Computed properties of MoRuRhPt (Pmmm)

The starting structure is a calculated one from the Alexandria database (agm005179304).

The geometry is from r2SCAN (500 eV cutoff) under symmetry constraints. Values from the hybrid HSE06 follow a separate relaxation.

Computing times, on virtual CPUs of a shared AMD EPYC server
Method | k-points | One run
r2SCAN | 11×11×10 | 75 s on 1 CPU
r2SCAN+SOC | 11×11×10 | 96 s on 2 CPUs
HSEsol | 9×9×8 | 52 s on 4 CPUs
HSE06 | 9×9×8 | 52 s on 4 CPUs
One run is the wall time to compute the 4-atom cell from scratch, at fixed geometry with those k-points, plus any analysis of its bands, orbitals and charges, which differs between methods.

The plasma energy is the unscreened one, from the bands' slopes on the Fermi surface, which was sampled on a fine grid of its own, and not on the k-mesh. It is not the plasmon's energy, which is shifted by transitions between bands. Among metals that have been measured, Drude fits to optical data mostly come within 10% of such values for simple and noble metals. They are up to about 40% lower for transition metals and their compounds, and lower still for strongly correlated ones. The mean over directions is a root mean square. Spin-orbit coupling can matter with Pt: in tests on metals with 5d elements, it lowered the plasma energy by 5% typically and 17% at most. The resistivity is only the part that phonons cause in a perfect, ordered crystal, by the Boltzmann equation with harmonic phonons and no thermal expansion. In tests, half of 74 compounds measured 1.1 to 2 times r2SCAN's value, or 1.2 to 2.1 times PBEsol's, in part from their defects. A quarter measured more, carbides often several times as much, and a few about a third less than was computed. Spin-orbit coupling is left out, and can matter with Pt: in tests with Ta, W, Re, Ir and Pt, leaving it out put the resistivity 4 to 36% low. The mean over directions is the inverse of the mean conductivity, and is near a polycrystal's value. HSE06 tends to make a metal's bands too wide and its moments too large, so a GGA is often nearer to measurement.

The crystal is orthorhombic (Pmmm). Its primitive cell in POSCAR format:
MoRuRhPt
1.0
3.7761 0 0
0 3.8406 0
0 0 3.9594
Mo Ru Rh Pt
1 1 1 1
Direct
0 0 0
0.5 0.5 0
0.5 0 0.5
0 0.5 0.5

At 0 K, r2SCAN finds no imaginary vibration in a supercell of 192 atoms.

Property | r2SCAN | HSE06
Formation energy (eV/atom) | −0.183 | −0.211
Volume per atom (Å³) | 14.36 | 14.11
Resistivity from phonons at 300 K (mean over directions), in μΩ cm | 20.9 | n/a
Drude plasma energy (mean over directions), in eV | 6.08 | n/a

It has no band gap in r2SCAN, and the states at the Fermi level are mainly Mo d, Ru d and Rh d. It has none in HSEsol or HSE06 either.